Relaxed structures from a DFT study of S on F's site in YOF (R-3m)

They can include metastable forms and reference structures, such as a clean host or a free molecule. Learned potentials proposed many of the starting structures, and made any amorphous part.

A periodic cell (F21O22SY22, charge -1), relaxed in r2SCAN:
66
Lattice="7.5924 -6.5752 0 -7.5924 -2.1917 6.2998 -1.8981 -7.6711 -6.2998" pbc="T T T"
F 0.023 -8.792 -5.648
Y 3.78 -13.143 -4.62
Y -1.892 -9.886 -4.606
Y 1.913 -9.871 -4.574
O -1.896 -7.671 -4.172
O 3.82 -10.965 -4.053
O 0.01 -10.962 -4.024
O 1.856 -7.702 -3.995
O -1.879 -9.861 -2.352
O -3.792 -6.573 -2.365
O 0.034 -13.13 -2.255
O 1.952 -9.905 -2.345
O 5.693 -9.843 -2.317
O -0.008 -6.573 -2.346
O 3.776 -6.581 -2.231
Y -1.899 -7.675 -1.918
Y 3.825 -10.973 -1.76
Y -5.677 -7.676 -1.752
Y -3.798 -10.92 -1.736
Y 0.027 -10.943 -1.746
Y 1.872 -7.703 -1.731
Y 5.686 -7.687 -1.702
Y -0.03 -4.397 -1.737
F 0.167 -8.868 -0.824
F -3.948 -8.844 -0.846
F -1.899 -5.293 -0.794
F 1.936 -12.057 -0.668
F -5.673 -12.045 -0.677
F -1.891 -12.005 -0.695
F -7.563 -8.754 -0.671
F 3.768 -8.799 -0.683
F 1.862 -5.505 -0.662
F -0.037 -2.209 -0.66
S -1.898 -7.669 0.571
F -1.877 -14.206 0.663
F -3.789 -10.922 0.707
F -0.001 -10.944 0.699
F -5.669 -7.678 0.709
F 1.88 -7.691 0.72
F 5.645 -7.68 0.673
F -3.782 -4.393 0.719
F -0.012 -4.395 0.718
F 3.787 -4.385 0.687
Y -1.887 -12.025 1.737
Y -7.573 -8.752 1.693
Y 3.777 -8.777 1.735
Y -3.822 -8.779 1.829
Y 0.025 -8.783 1.829
Y -5.689 -5.484 1.761
Y 1.887 -5.488 1.761
Y -1.907 -5.445 1.819
O 1.914 -9.905 2.315
O -7.588 -6.572 2.285
O 3.79 -6.576 2.28
O -1.903 -3.234 2.308
O -1.897 -9.907 2.396
O -3.866 -6.538 2.411
O 0.064 -6.534 2.406
O -3.852 -2.211 3.975
O 0.013 -8.767 4.076
O -5.73 -5.472 4.069
O -1.9 -5.463 4.06
Y -3.823 -6.565 4.605
Y 0.019 -6.548 4.604
Y -5.69 -3.3 4.587
F -1.9 -7.66 5.624

A periodic cell (F21O22SY22, charge +1), relaxed in r2SCAN:
66
Lattice="7.5924 -6.5752 0 -7.5924 -2.1917 6.2998 -1.8981 -7.6711 -6.2998" pbc="T T T"
F 0.028 -8.763 -5.601
Y 3.775 -13.15 -4.581
Y 1.915 -9.861 -4.573
Y -1.894 -9.834 -4.589
O -0.005 -10.976 -4.051
O -1.886 -7.64 -4.076
O 3.798 -10.983 -4.038
O 1.922 -7.674 -3.99
O -0.166 -13.24 -2.415
O 1.913 -9.9 -2.355
O -1.877 -9.841 -2.337
O 5.67 -9.847 -2.295
O -3.832 -6.616 -2.331
O 0.021 -6.597 -2.304
O -5.654 -9.782 -2.185
Y -1.877 -7.638 -1.861
Y -0.011 -10.98 -1.799
Y 3.775 -10.971 -1.765
Y -3.749 -10.867 -1.653
Y 1.883 -7.723 -1.725
Y 5.68 -7.701 -1.702
Y -5.76 -7.622 -1.748
Y -0.049 -4.409 -1.711
F 0.123 -8.961 -0.775
F -1.99 -5.37 -0.829
F -5.677 -12.054 -0.676
F 1.82 -12.09 -0.744
F -1.861 -12.008 -0.665
F 3.76 -8.77 -0.653
F -7.605 -8.726 -0.65
F 1.848 -5.533 -0.649
F -0.011 -2.197 -0.65
F -3.495 -8.658 -0.505
F -1.916 -14.231 0.642
F -3.799 -10.94 0.699
F -5.641 -7.691 0.678
F 5.664 -7.634 0.673
F -3.867 -4.372 0.669
F 3.759 -4.4 0.673
F 0.058 -11.056 0.751
F 1.834 -7.737 0.794
F -0.105 -4.39 0.757
S -1.349 -7.363 0.87
Y -1.911 -12.09 1.747
Y -7.547 -8.768 1.727
Y 1.876 -5.462 1.656
Y -3.762 -8.773 1.823
Y 3.773 -8.682 1.765
Y -5.703 -5.564 1.787
Y 0.147 -9.101 1.851
Y -2.122 -5.188 1.851
O -0.268 -6.715 2.054
O -1.878 -9.936 2.337
O -7.608 -6.614 2.319
O 3.745 -6.528 2.278
O -1.942 -3.106 2.349
O 2.052 -9.972 2.407
O -3.836 -6.544 2.373
O 0.05 -8.779 4.041
O -1.879 -5.397 4.039
O -3.792 -8.771 4.061
O -5.73 -5.517 4.083
Y -3.819 -6.579 4.608
Y -0.063 -6.6 4.653
Y -5.638 -3.31 4.654
F -1.915 -7.65 5.605

A periodic cell (F21O22SY22, charge +3), relaxed in r2SCAN:
66
Lattice="7.5924 -6.5752 0 -7.5924 -2.1917 6.2998 -1.8981 -7.6711 -6.2998" pbc="T T T"
F 0.012 -8.719 -5.658
Y 3.807 -13.161 -4.573
Y 1.876 -9.896 -4.554
Y -1.836 -9.739 -4.625
O 0.005 -10.945 -4.05
O 3.75 -10.994 -3.989
O 1.877 -7.749 -3.982
O -1.863 -7.612 -4.039
O -0.161 -13.212 -2.453
O -1.858 -9.831 -2.368
O -5.692 -9.788 -2.263
O -3.818 -6.618 -2.297
O 0.042 -6.573 -2.314
O 5.685 -9.993 -2.197
O 1.841 -9.869 -2.231
Y -0.06 -10.982 -1.788
Y -5.767 -7.629 -1.781
Y -1.874 -7.638 -1.833
Y 0.072 -4.414 -1.787
Y 3.741 -11.011 -1.745
Y -3.763 -10.816 -1.731
Y 5.703 -7.784 -1.75
Y 1.892 -7.674 -1.724
F 0.089 -2.238 -0.772
F -5.751 -12.06 -0.704
F 1.835 -12.144 -0.74
F -1.87 -12.038 -0.652
F -7.586 -8.696 -0.691
F 1.947 -5.479 -0.696
F 3.745 -8.721 -0.635
F -1.896 -5.66 -0.567
F -3.47 -8.703 -0.503
F -0.212 -8.694 -0.55
F -1.884 -14.28 0.65
F -3.868 -11.056 0.626
F 0.106 -11.037 0.629
F 5.756 -7.579 0.564
F -3.855 -4.403 0.68
F 0.037 -4.386 0.706
F 3.772 -4.362 0.665
F -5.544 -7.697 0.766
F 1.726 -7.607 0.827
Y 1.975 -5.395 1.64
Y -1.909 -4.959 1.598
Y -1.922 -12.22 1.736
Y -3.841 -9.075 1.694
Y 0.05 -9.052 1.688
Y -7.545 -8.775 1.704
Y 3.729 -8.64 1.722
Y -5.732 -5.517 1.664
O -0.632 -6.779 2.078
O -3.292 -6.713 2.141
O -1.876 -10.161 2.242
O -1.918 -2.969 2.232
O 1.94 -9.92 2.289
O -7.565 -6.593 2.263
O 3.781 -6.512 2.253
S -1.955 -7.498 2.747
O -3.78 -8.771 3.95
O -0.007 -8.748 3.95
O -5.561 -5.576 3.87
O -1.868 -5.204 3.924
Y -5.651 -3.292 4.55
Y -3.719 -6.514 4.652
Y -0.074 -6.54 4.657
F -1.916 -7.538 5.68

A periodic cell (F21O22SY22, atomic moments summing to 0.8 μB), relaxed in r2SCAN:
66
Lattice="7.5924 -6.5752 0 -7.5924 -2.1917 6.2998 -1.8981 -7.6711 -6.2998" pbc="T T T"
F 0.012 -8.787 -5.643
Y 3.766 -13.13 -4.619
Y -1.888 -9.889 -4.609
Y 1.905 -9.873 -4.573
O -1.914 -7.669 -4.157
O 3.824 -10.951 -4.053
O 0.006 -10.958 -4.023
O 1.813 -7.705 -3.978
O -3.798 -6.559 -2.366
O 0.024 -13.121 -2.262
O -5.733 -9.873 -2.317
O -1.88 -9.85 -2.345
O 1.947 -9.903 -2.338
O 5.69 -9.793 -2.336
O -0.029 -6.568 -2.336
O 3.761 -6.586 -2.238
Y -1.918 -7.67 -1.934
Y 3.811 -10.959 -1.76
Y -5.687 -7.666 -1.76
Y -3.796 -10.907 -1.722
Y 0.024 -10.936 -1.74
Y 1.856 -7.706 -1.713
Y 5.687 -7.643 -1.698
Y -0.023 -4.386 -1.74
F 0.16 -8.855 -0.799
F -3.938 -8.808 -0.839
F 1.938 -12.054 -0.666
F -5.675 -12.045 -0.677
F -1.895 -11.993 -0.68
F 3.772 -8.795 -0.684
F -7.571 -8.749 -0.67
F 1.855 -5.501 -0.667
F -1.906 -5.428 -0.749
F -0.04 -2.206 -0.665
S -1.898 -7.805 0.633
F -1.888 -14.197 0.659
F -3.815 -10.903 0.717
F 0.019 -10.934 0.718
F -5.692 -7.674 0.72
F 1.901 -7.686 0.722
F 5.65 -7.677 0.651
F -3.76 -4.395 0.714
F -0.028 -4.395 0.71
F 3.786 -4.38 0.678
Y -1.892 -12.026 1.697
Y 3.813 -8.773 1.734
Y -7.608 -8.743 1.696
Y -3.959 -8.756 1.849
Y 0.16 -8.76 1.849
Y -5.695 -5.475 1.751
Y 1.894 -5.468 1.754
Y -1.906 -5.435 1.839
O 1.961 -9.907 2.328
O -1.898 -9.795 2.283
O -7.606 -6.563 2.287
O 3.791 -6.57 2.278
O -1.891 -3.249 2.313
O -3.863 -6.54 2.393
O 0.063 -6.536 2.384
O 0.03 -8.773 4.067
O -5.73 -5.477 4.062
O -1.899 -5.458 4.056
Y -3.826 -6.558 4.606
Y 0.025 -6.541 4.599
Y -5.668 -3.303 4.609
F -1.899 -7.66 5.609

A periodic cell (F21O22SY22, charge +2, atomic moments summing to 0.8 μB), relaxed in r2SCAN:
66
Lattice="7.5924 -6.5752 0 -7.5924 -2.1917 6.2998 -1.8981 -7.6711 -6.2998" pbc="T T T"
F 0.043 -8.76 -5.619
Y 3.795 -13.13 -4.575
Y 1.929 -9.858 -4.562
Y -1.873 -9.845 -4.598
O -1.887 -7.652 -4.091
O 0.034 -10.95 -4.04
O 3.817 -10.965 -4.027
O 1.869 -7.688 -3.95
O -0.178 -13.242 -2.449
O 1.932 -9.899 -2.326
O -1.858 -9.849 -2.335
O 5.679 -9.805 -2.292
O -3.802 -6.585 -2.313
O -0.002 -6.599 -2.264
O -5.647 -9.78 -2.194
O 3.787 -6.586 -2.235
Y -1.9 -7.661 -1.913
Y 0.007 -10.976 -1.789
Y 3.794 -10.954 -1.748
Y -3.745 -10.881 -1.668
Y 1.881 -7.72 -1.691
Y 5.7 -7.651 -1.702
Y -5.741 -7.626 -1.745
Y -0.023 -4.39 -1.715
F -5.64 -12.058 -0.696
F 1.809 -12.11 -0.738
F 0.169 -8.942 -0.699
F -1.911 -5.373 -0.716
F 0.002 -2.204 -0.654
F -1.859 -12.008 -0.646
F -7.593 -8.704 -0.635
F 3.753 -8.744 -0.617
F 1.868 -5.507 -0.649
F -3.551 -8.678 -0.531
F -3.874 -4.389 0.648
F -1.904 -14.217 0.674
F -3.809 -10.927 0.721
F -5.657 -7.704 0.708
F 5.687 -7.624 0.663
F 3.795 -4.379 0.672
F 0.057 -11.063 0.76
S -1.595 -7.54 0.833
F -0.049 -4.433 0.841
F 1.824 -7.664 0.864
Y 1.972 -5.402 1.647
Y -7.57 -8.765 1.743
Y -1.906 -12.067 1.752
Y 0.225 -9.097 1.803
Y -3.896 -8.807 1.844
Y 3.803 -8.663 1.766
O -0.519 -6.868 1.847
Y -5.694 -5.565 1.784
Y -2.115 -5.177 1.8
O -1.878 -9.841 2.3
O -7.608 -6.609 2.336
O 3.793 -6.507 2.29
O -1.933 -3.114 2.334
O 2.079 -9.973 2.387
O -3.822 -6.561 2.366
O 0.079 -8.733 3.998
O -1.823 -5.414 3.99
O -5.707 -5.509 4.072
Y -3.79 -6.566 4.589
Y -5.618 -3.301 4.645
Y -0.032 -6.581 4.715
F -1.9 -7.641 5.606

A periodic cell (F21O22SY22, charge +5), relaxed in r2SCAN:
66
Lattice="7.5924 -6.5752 0 -7.5924 -2.1917 6.2998 -1.8981 -7.6711 -6.2998" pbc="T T T"
F 0.07 -8.818 -5.691
Y -1.829 -9.765 -4.618
Y 3.818 -13.147 -4.537
Y 1.848 -9.9 -4.534
O -0.026 -10.98 -4.01
O 3.752 -10.953 -4.019
O 1.845 -7.767 -3.95
O -1.85 -7.647 -4.038
O -0.136 -13.255 -2.375
O -5.669 -9.804 -2.26
O -1.895 -9.833 -2.338
O 5.651 -9.812 -2.289
O -3.79 -6.577 -2.295
O 0.027 -6.547 -2.289
O 1.804 -9.881 -2.241
Y -0.077 -10.993 -1.774
Y 3.719 -10.935 -1.804
Y -1.873 -7.647 -1.839
Y 0.013 -4.354 -1.838
Y -3.773 -10.799 -1.714
Y 1.841 -7.706 -1.686
Y -5.671 -7.633 -1.745
Y 5.706 -7.641 -1.743
Y -1.702 -14.359 -1.384
F -2.051 -12.133 -0.763
F -1.885 -5.487 -0.807
F 0.068 -2.202 -0.794
F 1.792 -12.135 -0.728
F -7.456 -8.712 -0.551
F -3.634 -8.724 -0.589
F -0.172 -8.69 -0.559
F 3.732 -8.713 -0.632
F 1.852 -5.513 -0.608
F -0.021 -11.031 0.637
F 5.729 -7.629 0.626
F -3.897 -4.431 0.599
F -3.856 -11.001 0.659
F 3.739 -4.394 0.744
F 0.057 -4.341 0.653
F -1.866 -14.243 0.791
F -5.516 -7.637 0.868
F 1.763 -7.617 0.871
Y -1.918 -4.924 1.274
Y -5.791 -5.501 1.633
Y -3.925 -9.034 1.721
Y 0.132 -9.028 1.691
Y 3.759 -8.636 1.738
Y 1.949 -5.439 1.739
Y -1.96 -12.068 1.751
Y -7.543 -8.767 1.787
O -0.68 -6.832 1.873
O -3.106 -6.828 1.958
O -1.889 -9.825 2.216
O 1.977 -9.959 2.281
O -7.62 -6.536 2.258
O 3.799 -6.515 2.297
O -1.916 -3.129 2.292
S -1.858 -7.105 2.855
O -1.83 -5.777 3.687
O -5.558 -5.62 3.872
O -3.858 -8.73 3.987
O 0.128 -8.699 3.981
Y -5.594 -3.353 4.544
Y -3.955 -6.691 4.843
F -3.636 -4.498 5.456
F -1.89 -7.567 5.652

A periodic cell (F21O22SY22, charge +4, atomic moments summing to 0.8 μB), relaxed in r2SCAN:
66
Lattice="7.5924 -6.5752 0 -7.5924 -2.1917 6.2998 -1.8981 -7.6711 -6.2998" pbc="T T T"
F 0.02 -8.831 -5.69
Y 3.802 -13.144 -4.558
Y -1.834 -9.769 -4.608
Y 1.819 -9.931 -4.522
O -1.874 -7.622 -4.06
O -0.048 -11.002 -3.985
O 3.75 -10.949 -4.003
O 1.787 -7.795 -3.996
O 0.01 -13.201 -2.27
O -5.66 -9.848 -2.273
O -1.89 -9.801 -2.32
O 5.662 -9.845 -2.329
O -3.79 -6.562 -2.3
O 3.633 -6.581 -2.315
O 0.01 -6.531 -2.348
O 1.797 -9.882 -2.22
Y -1.887 -7.623 -1.854
Y 0.004 -4.351 -1.868
Y 3.742 -10.939 -1.764
Y -0.071 -10.989 -1.748
Y -3.774 -10.825 -1.74
Y -5.643 -7.653 -1.737
Y 1.795 -7.712 -1.687
Y 5.698 -7.695 -1.727
Y -1.709 -14.328 -1.592
F -2.065 -12.136 -0.86
F 0.043 -2.183 -0.853
F -1.852 -5.505 -0.763
F -5.61 -12.17 -0.749
F 1.872 -12.087 -0.685
F 3.798 -8.794 -0.673
F -7.482 -8.741 -0.621
F -3.683 -8.745 -0.613
F 1.788 -5.532 -0.595
F -0.246 -8.541 -0.496
F 0.099 -4.196 0.539
F -3.837 -11.032 0.639
F -0.052 -10.925 0.629
F 5.728 -7.664 0.634
F -1.892 -14.219 0.665
F 1.91 -7.706 0.726
F -3.774 -4.493 0.744
F 3.732 -4.425 0.79
F -5.53 -7.614 0.878
Y -1.674 -5.077 1.372
Y -5.821 -5.41 1.608
Y -1.956 -12.06 1.722
Y -3.975 -9.08 1.688
Y -7.579 -8.746 1.72
Y 3.799 -8.724 1.724
O -2.917 -7 1.726
Y 0.08 -8.794 1.77
Y 1.907 -5.513 1.787
O -7.635 -6.518 2.207
O -0.073 -6.494 2.158
O 1.909 -9.885 2.28
O -1.924 -9.793 2.251
O 3.814 -6.583 2.307
O -1.845 -3.198 2.307
S -2.15 -7.2 3.065
O -2.108 -5.745 3.695
O -5.563 -5.613 3.847
O 0.095 -8.747 4.04
Y -5.621 -3.344 4.545
Y -4.032 -6.692 4.915
F -1.937 -7.595 5.636

A periodic cell (F21O22SY22, charge +3), relaxed in r2SCAN:
66
Lattice="7.5924 -6.5752 0 -7.5924 -2.1917 6.2998 -1.8981 -7.6711 -6.2998" pbc="T T T"
F -0.046 -8.82 -5.668
Y -1.839 -9.82 -4.562
Y 3.751 -13.173 -4.529
Y 1.84 -9.959 -4.508
O -1.936 -7.651 -4.059
O 3.767 -11.027 -3.963
O 1.63 -7.818 -3.955
O -0.012 -10.966 -3.941
O 5.661 -9.665 -2.458
O -1.901 -9.816 -2.259
O -0.029 -6.53 -2.312
O 0.003 -13.126 -2.227
O 1.88 -9.873 -2.212
O -3.812 -6.597 -2.236
Y -1.896 -7.639 -1.872
Y 0.033 -4.359 -1.798
Y -3.825 -10.94 -1.726
Y -0.033 -10.946 -1.685
Y 3.792 -10.94 -1.716
Y -5.725 -7.691 -1.729
Y 1.829 -7.683 -1.682
Y 5.69 -7.637 -1.608
F 0.02 -2.243 -0.773
F -1.957 -12.04 -0.679
F -7.607 -8.787 -0.678
F 1.892 -5.466 -0.701
F -1.865 -5.379 -0.687
F -5.684 -12.079 -0.64
F 1.887 -12.026 -0.63
F -4.094 -8.948 -0.618
F 3.823 -8.806 -0.643
F -0.069 -8.659 -0.581
F 5.721 -7.668 0.646
F -1.95 -14.243 0.662
F 1.985 -7.634 0.68
F 3.785 -4.408 0.674
F 0.084 -4.309 0.678
F -0.086 -10.891 0.817
F -5.748 -7.632 0.821
F -3.75 -4.457 0.846
F -3.806 -11.025 0.863
S -2.162 -7.73 0.886
Y -5.811 -5.399 1.644
Y -1.951 -12.194 1.662
O -1.938 -9.116 1.698
Y -4.255 -9.023 1.712
Y -7.697 -8.766 1.699
Y 3.84 -8.768 1.748
Y 0.278 -8.651 1.778
O -3.239 -6.913 1.78
Y 1.948 -5.445 1.776
Y -1.679 -5.221 1.757
O 1.95 -9.876 2.288
O -7.65 -6.57 2.262
O 3.8 -6.584 2.322
O 0.102 -6.495 2.337
O -1.83 -3.163 2.329
O -5.531 -5.595 3.842
O -3.84 -8.809 3.907
O -0.032 -8.803 3.975
O -1.957 -5.478 3.957
O -3.84 -2.23 3.981
Y 0 -6.571 4.563
Y -5.664 -3.335 4.569
Y -3.756 -6.614 4.675
F -1.919 -7.668 5.619

A periodic cell (F21O22SY22, charge +2, atomic moments summing to 0.8 μB), relaxed in r2SCAN:
66
Lattice="7.5924 -6.5752 0 -7.5924 -2.1917 6.2998 -1.8981 -7.6711 -6.2998" pbc="T T T"
F -0.023 -8.812 -5.621
Y 3.701 -13.145 -4.587
Y -1.875 -9.89 -4.573
Y 1.892 -9.888 -4.569
O -1.977 -7.674 -4.121
O -0.007 -10.972 -4.002
O 3.79 -11.004 -4.042
O 1.768 -7.703 -3.999
O 1.934 -9.903 -2.352
O 5.66 -9.702 -2.428
O -0.085 -13.182 -2.316
O -1.87 -9.825 -2.276
O -3.871 -6.551 -2.312
O -0.054 -6.645 -2.29
O -5.691 -9.835 -2.226
Y -1.987 -7.643 -1.95
Y 0.001 -10.969 -1.759
Y 3.778 -10.937 -1.745
Y -5.758 -7.652 -1.734
Y 1.863 -7.728 -1.727
Y -0.044 -4.411 -1.726
Y -3.783 -10.897 -1.65
Y 5.67 -7.663 -1.571
F -1.881 -12.013 -0.656
F -7.671 -8.797 -0.696
F 3.778 -8.797 -0.655
F -1.921 -5.481 -0.723
F 1.852 -5.529 -0.711
F -5.656 -12.035 -0.642
F 1.805 -12.007 -0.625
F 0.292 -9.003 -0.599
F -3.853 -8.746 -0.649
F -0.07 -2.224 -0.635
F -1.935 -14.244 0.638
S -1.778 -7.73 0.727
F 5.642 -7.67 0.679
F -5.804 -7.648 0.678
F 1.981 -7.642 0.731
F -3.765 -4.387 0.695
F -0.059 -4.395 0.726
F 3.739 -4.4 0.668
F -3.722 -10.883 0.867
F -0.091 -10.946 1.008
Y -1.918 -12.216 1.663
O -1.89 -9.051 1.654
Y -7.667 -8.805 1.708
Y 1.869 -5.459 1.716
Y 0.373 -8.82 1.759
Y -4.122 -8.697 1.766
Y 3.856 -8.738 1.79
Y -5.745 -5.492 1.787
Y -1.999 -5.311 1.865
O -7.64 -6.663 2.328
O -0.062 -6.601 2.268
O 3.755 -6.559 2.31
O 2.076 -9.928 2.37
O -3.895 -6.537 2.374
O -1.88 -3.2 2.382
O -0.04 -8.869 3.957
O -3.782 -8.846 3.964
O -5.756 -5.496 4.079
O -1.919 -5.444 4.061
Y -3.84 -6.587 4.596
Y -0.05 -6.615 4.553
Y -5.674 -3.32 4.638
F -1.932 -7.674 5.609

A periodic cell (F21O22SY22, charge +2, atomic moments summing to 0.8 μB), relaxed in r2SCAN:
66
Lattice="7.5924 -6.5752 0 -7.5924 -2.1917 6.2998 -1.8981 -7.6711 -6.2998" pbc="T T T"
F -0.001 -8.765 -5.658
Y -1.924 -9.826 -4.651
Y 3.756 -13.127 -4.634
Y 1.874 -9.849 -4.613
O -0.011 -10.959 -4.089
O 3.768 -10.947 -4.058
O -1.931 -7.64 -4.111
O 1.847 -7.667 -4.017
O -0.123 -13.199 -2.424
O -1.927 -9.861 -2.406
O 5.675 -9.828 -2.36
O -3.859 -6.59 -2.378
O 1.85 -9.864 -2.348
O -5.683 -9.793 -2.265
O -0.059 -6.604 -2.289
Y -1.982 -7.684 -1.918
Y -0.047 -10.983 -1.832
Y 3.741 -10.938 -1.806
Y 1.875 -7.697 -1.756
Y 5.667 -7.664 -1.778
Y -5.765 -7.628 -1.787
Y -0.032 -4.368 -1.79
Y -3.793 -10.913 -1.736
F -5.696 -12.063 -0.761
F 1.834 -12.078 -0.766
F -2.055 -5.419 -0.775
F 0.001 -2.153 -0.768
F -1.912 -12.01 -0.714
F -0.079 -8.933 -0.725
F 3.78 -8.769 -0.744
F -7.644 -8.744 -0.7
F 1.945 -5.46 -0.728
F -3.567 -8.67 -0.568
S -0.38 -6.777 0.424
F -1.944 -14.213 0.611
F -3.856 -10.949 0.649
F -5.702 -7.712 0.624
F 5.661 -7.654 0.616
F 3.802 -4.357 0.62
F -3.89 -4.343 0.643
F 0.029 -11.065 0.692
F 1.912 -7.803 0.704
F -0.108 -4.265 0.68
Y 1.969 -5.4 1.621
Y -1.937 -12.073 1.693
Y -7.614 -8.771 1.687
Y -3.887 -8.827 1.73
Y 3.768 -8.702 1.716
Y -5.71 -5.568 1.694
Y -2.13 -5.226 1.736
Y 0.098 -9.083 1.752
O -0.089 -6.604 2.034
O -1.915 -9.824 2.185
O -3.758 -6.619 2.189
O 3.754 -6.528 2.224
O 1.964 -9.964 2.326
O -7.623 -6.616 2.263
O -1.973 -3.178 2.284
O 0.015 -8.727 3.927
O -1.87 -5.445 3.925
O -3.826 -8.785 3.972
O -5.697 -5.533 3.959
Y -3.799 -6.59 4.51
Y -0.038 -6.581 4.622
Y -5.667 -3.305 4.569
F -1.919 -7.66 5.544

A periodic cell (F21O22SY22, charge +1), relaxed in r2SCAN:
66
Lattice="7.5924 -6.5752 0 -7.5924 -2.1917 6.2998 -1.8981 -7.6711 -6.2998" pbc="T T T"
F 0.003 -8.793 -5.614
Y 3.764 -13.161 -4.605
Y -1.905 -9.856 -4.612
Y 1.89 -9.884 -4.588
O 0.002 -10.999 -4.051
O -1.92 -7.66 -4.074
O 3.793 -10.983 -4.048
O 1.872 -7.701 -3.993
O -0.086 -13.23 -2.364
O -1.916 -9.879 -2.365
O 5.694 -9.838 -2.352
O -3.851 -6.626 -2.354
O 1.884 -9.901 -2.349
O -0.032 -6.636 -2.295
O -5.664 -9.825 -2.227
Y -1.951 -7.695 -1.877
Y -0.021 -11.014 -1.807
Y 3.763 -10.964 -1.794
Y -5.744 -7.657 -1.751
Y 5.682 -7.696 -1.751
Y -3.778 -10.939 -1.699
Y 1.856 -7.738 -1.702
Y -0.04 -4.424 -1.728
F -2.053 -5.412 -0.861
F 0.006 -9.018 -0.773
F -5.705 -12.081 -0.705
F 1.859 -12.092 -0.728
F -1.883 -12.035 -0.688
F -7.625 -8.784 -0.675
F 3.804 -8.824 -0.717
F 1.916 -5.504 -0.688
F 0.006 -2.18 -0.729
F -3.563 -8.683 -0.536
F -1.917 -14.243 0.636
F 5.674 -7.679 0.648
S -0.504 -6.88 0.599
F 3.795 -4.401 0.65
F 0.045 -11.081 0.746
F -3.832 -10.975 0.674
F 1.987 -7.811 0.728
F -5.692 -7.726 0.662
F -3.851 -4.39 0.685
F -0.068 -4.249 0.702
Y -1.907 -12.093 1.717
Y -7.592 -8.795 1.718
Y -5.693 -5.579 1.743
Y 1.932 -5.468 1.66
Y 0.11 -9.056 1.777
Y -3.862 -8.841 1.772
Y 3.795 -8.741 1.751
Y -2.073 -5.281 1.785
O -1.905 -9.841 2.217
O -3.754 -6.641 2.248
O -0.05 -6.61 2.231
O -7.608 -6.642 2.299
O 3.765 -6.56 2.265
O -1.937 -3.2 2.323
O 1.995 -9.977 2.363
O -3.823 -8.815 4.021
O 0.023 -8.787 3.993
O -5.695 -5.559 4.005
O -1.894 -5.46 4.01
Y -3.803 -6.62 4.558
Y -0.03 -6.618 4.625
Y -5.665 -3.336 4.604
F -1.908 -7.688 5.581

A periodic cell (F21O22SY22, charge +1), relaxed in r2SCAN:
66
Lattice="7.5924 -6.5752 0 -7.5924 -2.1917 6.2998 -1.8981 -7.6711 -6.2998" pbc="T T T"
F 0.037 -8.768 -5.621
Y 3.78 -13.145 -4.593
Y 1.922 -9.86 -4.581
Y -1.886 -9.841 -4.602
O 0.01 -10.971 -4.054
O 3.804 -10.979 -4.053
O -1.884 -7.645 -4.101
O 1.911 -7.679 -3.99
O -0.178 -13.251 -2.444
O 1.925 -9.903 -2.362
O -1.869 -9.842 -2.343
O 5.672 -9.843 -2.305
O -3.813 -6.597 -2.338
O 0.012 -6.595 -2.304
O -5.66 -9.794 -2.211
Y -1.885 -7.645 -1.887
Y -0.002 -10.981 -1.804
Y 3.786 -10.965 -1.77
Y -5.737 -7.635 -1.754
Y -3.75 -10.876 -1.675
Y 1.883 -7.723 -1.729
Y 5.683 -7.695 -1.71
Y -0.044 -4.402 -1.72
F 1.811 -12.104 -0.76
F 0.167 -8.962 -0.764
F -1.959 -5.318 -0.788
F -5.658 -12.057 -0.693
F -1.86 -12.011 -0.673
F 3.76 -8.764 -0.658
F -7.588 -8.718 -0.652
F 1.854 -5.526 -0.665
F -0.017 -2.194 -0.66
F -3.58 -8.668 -0.573
F -1.908 -14.229 0.638
F 0.048 -11.054 0.739
F -3.791 -10.928 0.691
F -5.644 -7.686 0.69
F 5.665 -7.634 0.666
F -3.882 -4.377 0.657
F 3.761 -4.4 0.667
F 1.846 -7.711 0.801
S -1.498 -7.454 0.8
F -0.069 -4.389 0.773
Y 1.899 -5.453 1.642
Y -1.906 -12.08 1.744
Y -7.547 -8.767 1.722
Y 0.136 -9.08 1.828
Y -3.776 -8.775 1.817
Y 3.777 -8.688 1.753
Y -5.706 -5.552 1.78
Y -2.109 -5.206 1.809
O -0.371 -6.778 1.924
O -1.879 -9.935 2.347
O -7.606 -6.612 2.317
O 3.763 -6.526 2.279
O -1.937 -3.12 2.331
O 2.036 -9.961 2.388
O -3.842 -6.535 2.376
O -3.796 -8.769 4.049
O 0.056 -8.757 4.027
O -1.854 -5.408 4.008
O -5.727 -5.504 4.075
Y -3.813 -6.571 4.593
Y -5.639 -3.304 4.637
Y -0.055 -6.595 4.669
F -1.917 -7.646 5.602
